Monoclinic ZrNbVN3 from first principles

ZrNbVN3 was derived from TaNbVN3 (Cm; itself made from NbN by substitution) by replacing Ta by Zr.

How was it computed?
The geometry is from r2SCAN (500 eV cutoff) under symmetry constraints. Values from PBEsol follow a separate relaxation.

Computing times, on virtual CPUs of a shared AMD EPYC server
Method | k-points | One run
r2SCAN | 14×14×7 | 2.9 min on 1 CPU
PBEsol | 14×14×7 | 95 s on 1 CPU
r2SCAN+SOC | 14×14×7 | 2.9 min on 2 CPUs
HSE06 | 11×11×6 | 65 s on 4 CPUs
HSE12s | 11×11×6 | 2.3 min on 4 CPUs
PBEsol+DMFT (w2dynamics) | 12×12×6 | not given
One run is the wall time to compute the 6-atom cell from scratch, at fixed geometry with those k-points, plus any analysis of its bands, orbitals and charges, which differs between methods. DMFT's k-points and times are for primitive cells, which can have fewer atoms, and one run covers its bands and all the iterations of its loop.

The plasma energy is the unscreened one, from the bands' slopes on the Fermi surface, which was sampled on a fine grid of its own, and not on the k-mesh. It is not the plasmon's energy, which is shifted by transitions between bands. Among metals that have been measured, Drude fits to optical data mostly come within 10% of such values for simple and noble metals. They are up to about 40% lower for transition metals and their compounds, and lower still for strongly correlated ones. The mean over directions is a root mean square. The resistivity is only the part that phonons cause in a perfect, ordered crystal, by the Boltzmann equation with harmonic phonons and no thermal expansion. In tests, half of 74 compounds measured 1.1 to 2 times r2SCAN's value, or 1.2 to 2.1 times PBEsol's, in part from their defects. A quarter measured more, carbides often several times as much, and a few about a third less than was computed. The mean over directions is the inverse of the mean conductivity, and is near a polycrystal's value.

Where are the atoms?
data_ZrNbVN3
_symmetry_space_group_name_H-M 'Cm'
_symmetry_Int_Tables_number 8
_cell_length_a 7.589
_cell_length_b 2.96
_cell_length_c 5.835
_cell_angle_alpha 90
_cell_angle_beta 103.19
_cell_angle_gamma 90
loop_
_atom_site_label
_atom_site_fract_x
_atom_site_fract_y
_atom_site_fract_z
N1 0.4505 0 0.1251
N2 0.1061 0 0.7619
N3 0.777 0 0.4485
V1 0.0535 0 0.3929
Nb1 0.389 0 0.7074
Zr1 0.724 0 0.0643

What does the calculation predict?
Method | Formation energy (eV/atom) | Volume per atom (Å³) | Resistivity from phonons at 300 K (mean over directions), in μΩ cm | Drude plasma energy (mean over directions), in eV
r2SCAN | −1.309 | 10.63 | 47.7 | 2.88
PBEsol | −1.313 | 10.41 | 35.6 | 2.84

It has no band gap in r2SCAN, and the states at the Fermi level are mainly V d and Nb d. It has none in HSE06 or HSE12s either. Dynamical mean-field theory (PBEsol+DMFT in w2dynamics; U = 3.1 eV and J = 0.48 eV on Nb d; U = 5.8 eV and J = 0.64 eV on V d; a static U of 6 eV on N p) describes the paramagnet at 600 K. Such results depend on U and J, and some true Mott insulators stay metals. The paramagnet is a Fermi liquid. It has a mass enhancement of 1.3 and no large unscreened d moment.

What is known of its stability?
At 0 K, r2SCAN finds no imaginary vibration in a supercell of 300 atoms.